Relaxed structures: Ru2P2SeS

The S and Se atoms of Ru2P2SeS were arranged in different patterns on the sites that they share. All patterns used one cell of 24 atoms with 8 of these sites, and the atoms and the lattice relaxed.

Ru2P2SeS (P-1), P-1 order with 36% unlike pairs, relaxed in HSE06 (VASP):
{"group": "P-1", "cell": {"a": 5.777, "b": 5.862, "c": 11.655, "alpha": 90.0, "beta": 90.03, "gamma": 111.39}, "sites": [["P", "2i", 0.3481, 0.6264, 0.442], ["P", "2i", 0.3488, 0.1276, 0.8064], ["P", "2i", 0.3535, 0.119, 0.3177], ["P", "2i", 0.3537, 0.6198, 0.9337], ["Ru", "2i", 0.2249, 0.2056, 0.5], ["Ru", "2i", 0.2275, 0.7073, 0.2581], ["Ru", "2i", 0.23, 0.7065, 0.7466], ["Ru", "2i", 0.233, 0.2085, 0.995], ["S", "2i", 0.1634, 0.809, 0.5596], ["S", "2i", 0.1642, 0.3094, 0.688], ["Se", "2i", 0.1676, 0.3044, 0.1908], ["Se", "2i", 0.1693, 0.8052, 0.0614]]}

Ru2P2SeS (P-1), P-1 order with 36% unlike pairs, relaxed in PBEsol (VASP):
{"group": "P-1", "cell": {"a": 5.795, "b": 5.879, "c": 11.651, "alpha": 90.0, "beta": 89.95, "gamma": 68.4}, "sites": [["P", "2i", 0.35, 0.3751, 0.5592], ["P", "2i", 0.3506, 0.8738, 0.1923], ["P", "2i", 0.3554, 0.8824, 0.6805], ["P", "2i", 0.3556, 0.3817, 0.0682], ["Ru", "2i", 0.2256, 0.7942, 0.5002], ["Ru", "2i", 0.2285, 0.2928, 0.7412], ["Ru", "2i", 0.231, 0.2933, 0.2531], ["Ru", "2i", 0.2345, 0.7916, 0.0059], ["S", "2i", 0.1623, 0.1903, 0.4388], ["S", "2i", 0.1628, 0.6899, 0.3136], ["Se", "2i", 0.1669, 0.696, 0.8102], ["Se", "2i", 0.1684, 0.1952, 0.9376]]}

Ru2P2SeS (P-1), P-1 order with 36% unlike pairs, relaxed in r2SCAN (VASP):
{"group": "P-1", "cell": {"a": 5.838, "b": 5.913, "c": 11.725, "alpha": 90.0, "beta": 89.97, "gamma": 68.68}, "sites": [["P", "2i", 0.3491, 0.373, 0.5585], ["P", "2i", 0.3498, 0.8719, 0.1932], ["P", "2i", 0.3543, 0.88, 0.682], ["P", "2i", 0.3547, 0.3794, 0.0666], ["Ru", "2i", 0.2268, 0.7928, 0.5006], ["Ru", "2i", 0.2294, 0.2909, 0.7412], ["Ru", "2i", 0.2318, 0.2919, 0.2528], ["Ru", "2i", 0.2349, 0.7897, 0.0057], ["S", "2i", 0.1627, 0.1898, 0.4396], ["S", "2i", 0.1636, 0.6893, 0.3128], ["Se", "2i", 0.1668, 0.6942, 0.8096], ["Se", "2i", 0.1685, 0.1934, 0.9382]]}

Ru2P2SeS (P21), relaxed in HSE06 (VASP):
{"group": "P2_1", "cell": {"a": 5.78, "b": 5.829, "c": 5.864, "beta": 111.4}, "sites": [["P", "2a", 0.1465, 0.1361, 0.13], ["P", "2a", 0.1513, 0.3878, 0.6234], ["Ru", "2a", 0.2676, 0.5028, 0.0485], ["Ru", "2a", 0.2743, 0.0123, 0.5378], ["S", "2a", 0.3335, 0.628, 0.4428], ["Se", "2a", 0.3344, 0.8868, 0.9433]]}

Ru2P2SeS (P21), relaxed in PBEsol (VASP):
{"group": "P2_1", "cell": {"a": 5.797, "b": 5.826, "c": 5.882, "beta": 111.62}, "sites": [["P", "2a", 0.1447, 0.139, 0.1315], ["P", "2a", 0.1492, 0.3845, 0.6251], ["Ru", "2a", 0.2664, 0.5014, 0.0488], ["Ru", "2a", 0.2736, 0.0128, 0.5376], ["S", "2a", 0.3348, 0.6313, 0.4423], ["Se", "2a", 0.3353, 0.8848, 0.9434]]}

Ru2P2SeS (P21), relaxed in r2SCAN (VASP):
{"group": "P2_1", "cell": {"a": 5.84, "b": 5.864, "c": 5.916, "beta": 111.35}, "sites": [["P", "2a", 0.1457, 0.1367, 0.1292], ["P", "2a", 0.1499, 0.3867, 0.6228], ["Ru", "2a", 0.2659, 0.5015, 0.0469], ["Ru", "2a", 0.2723, 0.0136, 0.5362], ["S", "2a", 0.3342, 0.6296, 0.4412], ["Se", "2a", 0.3352, 0.8857, 0.942]]}

Ru2P2SeS (P-1), P-1 order with 64% unlike pairs, relaxed in HSE06 (VASP):
{"group": "P-1", "cell": {"a": 5.779, "b": 5.862, "c": 11.657, "alpha": 90.02, "beta": 90.01, "gamma": 111.38}, "sites": [["P", "2i", 0.3496, 0.6265, 0.5581], ["P", "2i", 0.3504, 0.1227, 0.6902], ["P", "2i", 0.3517, 0.1238, 0.1854], ["P", "2i", 0.3525, 0.6203, 0.0661], ["Ru", "2i", 0.2249, 0.7144, 0.2492], ["Ru", "2i", 0.2262, 0.2037, 0.5047], ["Ru", "2i", 0.2318, 0.2104, 0.0001], ["Ru", "2i", 0.2332, 0.6995, 0.7458], ["S", "2i", 0.1647, 0.811, 0.44], ["S", "2i", 0.1674, 0.305, 0.8087], ["Se", "2i", 0.1652, 0.309, 0.3119], ["Se", "2i", 0.1673, 0.8031, 0.939]]}

Ru2P2SeS (P-1), P-1 order with 64% unlike pairs, relaxed in PBEsol (VASP):
{"group": "P-1", "cell": {"a": 5.797, "b": 5.879, "c": 11.65, "alpha": 90.03, "beta": 90.01, "gamma": 111.61}, "sites": [["P", "2i", 0.3518, 0.6244, 0.5595], ["P", "2i", 0.3529, 0.1231, 0.184], ["P", "2i", 0.3531, 0.1204, 0.6885], ["P", "2i", 0.3544, 0.6192, 0.0679], ["Ru", "2i", 0.2251, 0.7151, 0.2489], ["Ru", "2i", 0.2275, 0.2033, 0.5054], ["Ru", "2i", 0.2326, 0.2108, 0.0003], ["Ru", "2i", 0.2349, 0.6987, 0.7451], ["S", "2i", 0.1629, 0.8116, 0.4383], ["S", "2i", 0.1665, 0.3052, 0.8102], ["Se", "2i", 0.1639, 0.3093, 0.3131], ["Se", "2i", 0.1669, 0.8031, 0.938]]}

Ru2P2SeS (P-1), P-1 order with 64% unlike pairs, relaxed in r2SCAN (VASP):
{"group": "P-1", "cell": {"a": 5.84, "b": 5.914, "c": 11.726, "alpha": 90.02, "beta": 90.0, "gamma": 111.34}, "sites": [["P", "2i", 0.3511, 0.6266, 0.5588], ["P", "2i", 0.352, 0.1232, 0.6895], ["P", "2i", 0.3523, 0.1248, 0.1853], ["P", "2i", 0.3534, 0.6215, 0.0662], ["Ru", "2i", 0.2267, 0.7161, 0.2486], ["Ru", "2i", 0.2282, 0.2053, 0.5053], ["Ru", "2i", 0.2336, 0.2122, 0.0009], ["Ru", "2i", 0.2351, 0.7011, 0.7452], ["S", "2i", 0.1638, 0.8124, 0.4392], ["S", "2i", 0.1669, 0.3066, 0.8094], ["Se", "2i", 0.1641, 0.3103, 0.3126], ["Se", "2i", 0.1668, 0.8047, 0.9385]]}

Ru2P2SeS (P-1), P-1 order with 57% unlike pairs, relaxed in HSE06 (VASP):
{"group": "P-1", "cell": {"a": 5.78, "b": 5.829, "c": 5.864, "alpha": 89.15, "beta": 68.6, "gamma": 89.38}, "sites": [["P", "2i", 0.3475, 0.1202, 0.8723], ["P", "2i", 0.3547, 0.3716, 0.3812], ["Ru", "2i", 0.2271, 0.0078, 0.2969], ["Ru", "2i", 0.2305, 0.4982, 0.7889], ["S", "2i", 0.1639, 0.8806, 0.6917], ["Se", "2i", 0.1686, 0.6227, 0.1933]]}

Ru2P2SeS (P-1), P-1 order with 57% unlike pairs, relaxed in PBEsol (VASP):
{"group": "P-1", "cell": {"a": 5.798, "b": 5.825, "c": 5.882, "alpha": 89.02, "beta": 68.37, "gamma": 89.23}, "sites": [["P", "2i", 0.3494, 0.1231, 0.8742], ["P", "2i", 0.3568, 0.3681, 0.3826], ["Ru", "2i", 0.2282, 0.009, 0.297], ["Ru", "2i", 0.2314, 0.4974, 0.7887], ["S", "2i", 0.1623, 0.8771, 0.6913], ["Se", "2i", 0.168, 0.6247, 0.193]]}

Ru2P2SeS (P-1), P-1 order with 57% unlike pairs, relaxed in r2SCAN (VASP):
{"group": "P-1", "cell": {"a": 5.842, "b": 5.863, "c": 5.917, "alpha": 89.15, "beta": 68.64, "gamma": 89.34}, "sites": [["P", "2i", 0.3491, 0.1216, 0.8722], ["P", "2i", 0.3555, 0.3712, 0.3801], ["Ru", "2i", 0.229, 0.009, 0.2953], ["Ru", "2i", 0.2325, 0.4968, 0.7871], ["S", "2i", 0.1631, 0.8789, 0.6901], ["Se", "2i", 0.1677, 0.6238, 0.1919]]}
